Relaxed structures: CuGaO2

In CuGaO2, every Ga atom was replaced by Al, Sc or In. Each began in the structure of CuGaO2, and the atoms and the lattice relaxed within its symmetry.

CuScO2 (P-6m2), unstable to distortion according to a learned potential, relaxed in PBEsol (VASP):
{"group": "P-6m2", "cell": {"a": 3.623, "c": 4.236}, "sites": [["Cu", "1f", "2/3", "1/3", 0.5], ["O", "1b", 0, 0, 0.5], ["O", "1e", "2/3", "1/3", 0], ["Sc", "1a", 0, 0, 0]]}
